Relaxed structures: YScPt2

In YScPt2, one Y atom in 8 was replaced by Tb, Er or Ta. All runs used one cell of 32 atoms, in which the atoms and the lattice relaxed.

YScPt2 (P21/m), relaxed in HISS:
{"group": "P2_1/m", "cell": {"a": 5.748, "b": 4.523, "c": 6.558, "beta": 111.66}, "sites": [["Pt", "2e", 0.116, 0.75, 0.8958], ["Pt", "2e", 0.3604, 0.25, 0.7044], ["Sc", "2e", 0.3696, 0.25, 0.1085], ["Y", "2e", 0.1728, 0.75, 0.3895]]}

Ta substituting for Y in YScPt2 (P21/m), 1 in 8, relaxed in r2SCAN:
32
Lattice="-3.5171 -4.5728 -5.8982 3.5171 -4.5728 5.8982 -8.1516 0 5.702" pbc="T T T"
Y -3.618 -5.716 -3.671
Pt -3.04 -3.207 -2.236
Sc -1.858 -5.716 -0.967
Pt -4.809 -5.716 -0.885
Sc -7.66 -5.716 -0.666
Sc -3.898 -3.415 0.349
Pt -0.931 -7.906 0.61
Pt -0.931 -3.526 0.61
Pt -6.643 -3.427 0.588
Sc -9.809 -3.483 0.73
Pt -2.797 -5.716 1.464
Pt -2.857 -1.143 1.593
Pt -8.535 -5.716 1.799
Ta -0.243 -5.716 2.118
Y -5.627 -1.143 2.235
Y -5.588 -5.716 2.258
Y -2.507 -7.934 3.451
Y -2.507 -3.498 3.451
Y -8.012 -3.44 3.493
Pt 0.477 -3.652 3.662
Pt -5.269 -7.971 4.197
Pt -5.269 -3.461 4.197
Pt -1.372 -5.716 5.021
Sc 1.654 -5.716 5.039
Pt -7.175 -1.143 5.153
Pt -7.243 -5.716 5.348
Sc -4.293 -5.716 5.54
Sc -0.381 -3.444 6.247
Pt -3.126 -3.432 6.486
Sc -6.292 -3.376 6.628
Pt -5.769 -5.716 8
Y -4.495 -3.419 9.391

Ta substituting for Y in YScPt2 (P21/m), 1 in 8, relaxed in PBEsol:
32
Lattice="-3.4924 -4.549 -5.852 3.4924 -4.549 5.852 -8.0438 0 5.6272" pbc="T T T"
Y -3.571 -5.686 -3.651
Pt -3.004 -3.203 -2.199
Sc -1.849 -5.686 -0.962
Pt -4.742 -5.686 -0.873
Sc -7.575 -5.686 -0.723
Sc -3.864 -3.393 0.368
Pt -0.922 -7.866 0.616
Pt -0.922 -3.506 0.616
Pt -6.604 -3.417 0.557
Sc -9.686 -3.46 0.697
Pt -2.756 -5.686 1.46
Pt -2.823 -1.137 1.587
Pt -8.438 -5.686 1.733
Ta -0.215 -5.686 2.125
Y -5.529 -5.686 2.212
Y -5.604 -1.137 2.193
Y -7.925 -7.928 3.445
Y -2.457 -7.901 3.413
Y -2.457 -3.472 3.413
Y -7.925 -3.445 3.445
Pt 0.488 -3.62 3.653
Pt -5.207 -7.93 4.12
Pt -5.207 -3.443 4.12
Pt -1.326 -5.686 4.965
Sc 1.656 -5.686 5.002
Pt -7.074 -1.137 5.063
Pt -7.135 -5.686 5.283
Sc -4.221 -5.686 5.421
Sc -0.372 -3.431 6.22
Pt -3.112 -3.406 6.409
Sc -6.194 -3.363 6.549
Pt -5.622 -5.686 7.904

Ta substituting for Y in YScPt2 (P21/m), 1 in 8, relaxed in HSE06:
32
Lattice="-3.5239 -4.569 -5.8933 3.5239 -4.569 5.8933 -8.1734 0 5.7008" pbc="T T T"
Y -3.626 -5.711 -3.67
Pt -3.078 -3.193 -2.238
Sc -1.853 -5.711 -0.977
Pt -4.798 -5.711 -0.899
Sc -7.67 -5.711 -0.688
Sc -3.899 -3.415 0.356
Pt -0.929 -7.901 0.6
Pt -0.929 -3.522 0.6
Pt -6.65 -3.426 0.566
Sc -9.832 -3.49 0.742
Pt -2.793 -5.711 1.446
Pt -2.85 -1.142 1.619
Pt -8.5 -5.711 1.783
Ta -0.244 -5.711 2.097
Y -5.637 -1.142 2.233
Y -5.593 -5.711 2.254
Y -2.515 -7.902 3.453
Y -2.515 -3.52 3.453
Y -8.035 -3.437 3.494
Pt 0.446 -3.661 3.655
Pt -5.297 -7.965 4.2
Pt -5.297 -3.458 4.2
Sc 1.637 -5.711 5.041
Pt -1.401 -5.711 5.083
Pt -7.213 -1.142 5.153
Pt -7.257 -5.711 5.358
Sc -4.323 -5.711 5.553
Sc -0.375 -3.438 6.249
Pt -3.126 -3.428 6.459
Sc -6.308 -3.364 6.635
Pt -5.804 -5.711 8.018
Y -4.511 -3.417 9.387

Ta substituting for Y in YScPt2 (P21/m), 1 in 8, relaxed in HISS:
32
Lattice="-3.5187 -4.5615 -5.8874 3.5187 -4.5615 5.8874 -8.175 0 5.7033" pbc="T T T"
Y -3.615 -5.702 -3.666
Pt -3.082 -3.182 -2.232
Sc -1.851 -5.702 -0.977
Pt -4.784 -5.702 -0.9
Sc -7.662 -5.702 -0.706
Sc -3.894 -3.409 0.364
Pt -0.927 -7.887 0.599
Pt -0.927 -3.517 0.599
Pt -6.645 -3.423 0.557
Sc -9.828 -3.484 0.752
Pt -2.788 -5.702 1.438
Pt -2.841 -1.14 1.635
Pt -8.479 -5.702 1.759
Ta -0.248 -5.702 2.092
Y -5.643 -1.14 2.235
Y -5.589 -5.702 2.257
Y -8.041 -7.964 3.496
Y -2.516 -7.88 3.453
Y -2.516 -3.523 3.453
Y -8.041 -3.44 3.496
Pt 0.437 -3.66 3.656
Pt -5.308 -7.95 4.205
Pt -5.308 -3.453 4.205
Sc 1.629 -5.702 5.045
Pt -1.407 -5.702 5.094
Pt -7.222 -1.14 5.151
Pt -7.256 -5.702 5.373
Sc -4.335 -5.702 5.56
Sc -0.375 -3.434 6.251
Pt -3.126 -3.419 6.444
Sc -6.31 -3.358 6.639
Pt -5.823 -5.702 8.038
